Relaxed structures: CaAu2In

In CaAu2In, every Au atom was replaced by Cu, Zn or Ag. Each began in the structure of CaAu2In, and the atoms and the lattice relaxed within its symmetry.

CaAu2In (P4/mmm), relaxed in PBEsol (our DFT code):
{"group": "P4/mmm", "cell": {"a": 4.692, "c": 3.795}, "sites": [["Au", "2e", 0, 0.5, 0.5], ["Ca", "1a", 0, 0, 0], ["In", "1c", 0.5, 0.5, 0]]}

CaAu2In (P4/mmm), relaxed in LDA (VASP):
{"group": "P4/mmm", "cell": {"a": 4.628, "c": 3.761}, "sites": [["Au", "2e", 0, 0.5, 0.5], ["Ca", "1a", 0, 0, 0], ["In", "1c", 0.5, 0.5, 0]]}

CaAu2In (P4/mmm), relaxed in GAM (VASP):
{"group": "P4/mmm", "cell": {"a": 4.953, "c": 3.853}, "sites": [["Au", "2e", 0, 0.5, 0.5], ["Ca", "1a", 0, 0, 0], ["In", "1c", 0.5, 0.5, 0]]}

CaAu2In (P4/mmm), relaxed in MS2 (GPAW):
{"group": "P4/mmm", "cell": {"a": 4.703, "c": 3.81}, "sites": [["Au", "2e", 0, 0.5, 0.5], ["Ca", "1a", 0, 0, 0], ["In", "1c", 0.5, 0.5, 0]]}

CaAu2In (P4/mmm), relaxed in HSE06 (our DFT code):
{"group": "P4/mmm", "cell": {"a": 4.747, "c": 3.881}, "sites": [["Au", "2e", 0, 0.5, 0.5], ["Ca", "1a", 0, 0, 0], ["In", "1c", 0.5, 0.5, 0]]}

CaAu2In (P4/mmm), relaxed in vdW-DF-cx (SIESTA):
{"group": "P4/mmm", "cell": {"a": 4.762, "c": 3.758}, "sites": [["Au", "2e", 0, 0.5, 0.5], ["Ca", "1a", 0, 0, 0], ["In", "1c", 0.5, 0.5, 0]]}

CaCu2In (P4/mmm), unstable to distortion according to a learned potential, relaxed in PBEsol (our DFT code):
{"group": "P4/mmm", "cell": {"a": 4.526, "c": 3.616}, "sites": [["Ca", "1a", 0, 0, 0], ["Cu", "2e", 0, 0.5, 0.5], ["In", "1c", 0.5, 0.5, 0]]}

CaCu2In (P4/mmm), unstable to distortion according to a learned potential, relaxed in LDA (VASP):
{"group": "P4/mmm", "cell": {"a": 4.464, "c": 3.562}, "sites": [["Ca", "1a", 0, 0, 0], ["Cu", "2e", 0, 0.5, 0.5], ["In", "1c", 0.5, 0.5, 0]]}

CaCu2In (P4/mmm), unstable to distortion according to a learned potential, relaxed in GAM (VASP):
{"group": "P4/mmm", "cell": {"a": 4.739, "c": 3.654}, "sites": [["Ca", "1a", 0, 0, 0], ["Cu", "2e", 0, 0.5, 0.5], ["In", "1c", 0.5, 0.5, 0]]}

CaCu2In (P4/mmm), unstable to distortion according to a learned potential, relaxed in MS2 (GPAW):
{"group": "P4/mmm", "cell": {"a": 4.546, "c": 3.634}, "sites": [["Ca", "1a", 0, 0, 0], ["Cu", "2e", 0, 0.5, 0.5], ["In", "1c", 0.5, 0.5, 0]]}

CaCu2In (P4/mmm), unstable to distortion according to a learned potential, relaxed in HSE06 (our DFT code):
{"group": "P4/mmm", "cell": {"a": 4.635, "c": 3.708}, "sites": [["Ca", "1a", 0, 0, 0], ["Cu", "2e", 0, 0.5, 0.5], ["In", "1c", 0.5, 0.5, 0]]}

CaCu2In (P4/mmm), unstable to distortion according to a learned potential, relaxed in vdW-DF-cx (SIESTA):
{"group": "P4/mmm", "cell": {"a": 4.55, "c": 3.658}, "sites": [["Ca", "1a", 0, 0, 0], ["Cu", "2e", 0, 0.5, 0.5], ["In", "1c", 0.5, 0.5, 0]]}

CaZn2In (P4/mmm), unstable to distortion according to a learned potential, relaxed in PBEsol (our DFT code):
{"group": "P4/mmm", "cell": {"a": 4.516, "c": 4.081}, "sites": [["Ca", "1a", 0, 0, 0], ["In", "1c", 0.5, 0.5, 0], ["Zn", "2e", 0, 0.5, 0.5]]}

CaZn2In (P4/mmm), unstable to distortion according to a learned potential, relaxed in LDA (VASP):
{"group": "P4/mmm", "cell": {"a": 4.442, "c": 4.026}, "sites": [["Ca", "1a", 0, 0, 0], ["In", "1c", 0.5, 0.5, 0], ["Zn", "2e", 0, 0.5, 0.5]]}

CaZn2In (P4/mmm), unstable to distortion according to a learned potential, relaxed in GAM (VASP):
{"group": "P4/mmm", "cell": {"a": 4.671, "c": 4.187}, "sites": [["Ca", "1a", 0, 0, 0], ["In", "1c", 0.5, 0.5, 0], ["Zn", "2e", 0, 0.5, 0.5]]}

CaZn2In (P4/mmm), unstable to distortion according to a learned potential, relaxed in MS2 (GPAW):
{"group": "P4/mmm", "cell": {"a": 4.532, "c": 4.091}, "sites": [["Ca", "1a", 0, 0, 0], ["In", "1c", 0.5, 0.5, 0], ["Zn", "2e", 0, 0.5, 0.5]]}

CaZn2In (P4/mmm), unstable to distortion according to a learned potential, relaxed in HSE06 (our DFT code):
{"group": "P4/mmm", "cell": {"a": 4.6, "c": 4.219}, "sites": [["Ca", "1a", 0, 0, 0], ["In", "1c", 0.5, 0.5, 0], ["Zn", "2e", 0, 0.5, 0.5]]}

CaZn2In (P4/mmm), unstable to distortion according to a learned potential, relaxed in vdW-DF-cx (SIESTA):
{"group": "P4/mmm", "cell": {"a": 4.487, "c": 4.158}, "sites": [["Ca", "1a", 0, 0, 0], ["In", "1c", 0.5, 0.5, 0], ["Zn", "2e", 0, 0.5, 0.5]]}

CaAg2In (P4/mmm), relaxed in PBEsol (our DFT code):
{"group": "P4/mmm", "cell": {"a": 4.636, "c": 3.988}, "sites": [["Ag", "2e", 0, 0.5, 0.5], ["Ca", "1a", 0, 0, 0], ["In", "1c", 0.5, 0.5, 0]]}

CaAg2In (P4/mmm), relaxed in LDA (VASP):
{"group": "P4/mmm", "cell": {"a": 4.577, "c": 3.908}, "sites": [["Ag", "2e", 0, 0.5, 0.5], ["Ca", "1a", 0, 0, 0], ["In", "1c", 0.5, 0.5, 0]]}

CaAg2In (P4/mmm), relaxed in GAM (VASP):
{"group": "P4/mmm", "cell": {"a": 4.802, "c": 4.254}, "sites": [["Ag", "2e", 0, 0.5, 0.5], ["Ca", "1a", 0, 0, 0], ["In", "1c", 0.5, 0.5, 0]]}

CaAg2In (P4/mmm), relaxed in MS2 (GPAW):
{"group": "P4/mmm", "cell": {"a": 4.667, "c": 3.994}, "sites": [["Ag", "2e", 0, 0.5, 0.5], ["Ca", "1a", 0, 0, 0], ["In", "1c", 0.5, 0.5, 0]]}

CaAg2In (P4/mmm), relaxed in HSE06 (our DFT code):
{"group": "P4/mmm", "cell": {"a": 4.771, "c": 4.022}, "sites": [["Ag", "2e", 0, 0.5, 0.5], ["Ca", "1a", 0, 0, 0], ["In", "1c", 0.5, 0.5, 0]]}

CaAg2In (P4/mmm), relaxed in vdW-DF-cx (SIESTA):
{"group": "P4/mmm", "cell": {"a": 4.674, "c": 3.999}, "sites": [["Ag", "2e", 0, 0.5, 0.5], ["Ca", "1a", 0, 0, 0], ["In", "1c", 0.5, 0.5, 0]]}

CaZn2In (P4/mmm), held on the lattice of CaAu2In, relaxed in r2SCAN (our DFT code):
{"group": "P4/mmm", "cell": {"a": 4.751, "c": 3.821}, "sites": [["Ca", "1a", 0, 0, 0], ["In", "1c", 0.5, 0.5, 0], ["Zn", "2e", 0, 0.5, 0.5]]}

CaZn2In (P4/mmm), held on the lattice of CaAu2In, relaxed in PBEsol (our DFT code):
{"group": "P4/mmm", "cell": {"a": 4.692, "c": 3.793}, "sites": [["Ca", "1a", 0, 0, 0], ["In", "1c", 0.5, 0.5, 0], ["Zn", "2e", 0, 0.5, 0.5]]}

CaZn2In (P4/mmm), held on the lattice of CaAu2In, relaxed in LDA (VASP):
{"group": "P4/mmm", "cell": {"a": 4.628, "c": 3.761}, "sites": [["Ca", "1a", 0, 0, 0], ["In", "1c", 0.5, 0.5, 0], ["Zn", "2e", 0, 0.5, 0.5]]}

CaZn2In (P4/mmm), held on the lattice of CaAu2In, relaxed in GAM (VASP):
{"group": "P4/mmm", "cell": {"a": 4.953, "c": 3.853}, "sites": [["Ca", "1a", 0, 0, 0], ["In", "1c", 0.5, 0.5, 0], ["Zn", "2e", 0, 0.5, 0.5]]}

CaZn2In (P4/mmm), held on the lattice of CaAu2In, relaxed in MS2 (GPAW):
{"group": "P4/mmm", "cell": {"a": 4.703, "c": 3.81}, "sites": [["Ca", "1a", 0, 0, 0], ["In", "1c", 0.5, 0.5, 0], ["Zn", "2e", 0, 0.5, 0.5]]}

CaZn2In (P4/mmm), held on the lattice of CaAu2In, relaxed in HSE06 (our DFT code):
{"group": "P4/mmm", "cell": {"a": 4.749, "c": 3.879}, "sites": [["Ca", "1a", 0, 0, 0], ["In", "1c", 0.5, 0.5, 0], ["Zn", "2e", 0, 0.5, 0.5]]}

CaZn2In (P4/mmm), held on the lattice of CaAu2In, relaxed in vdW-DF-cx (SIESTA):
{"group": "P4/mmm", "cell": {"a": 4.763, "c": 3.757}, "sites": [["Ca", "1a", 0, 0, 0], ["In", "1c", 0.5, 0.5, 0], ["Zn", "2e", 0, 0.5, 0.5]]}
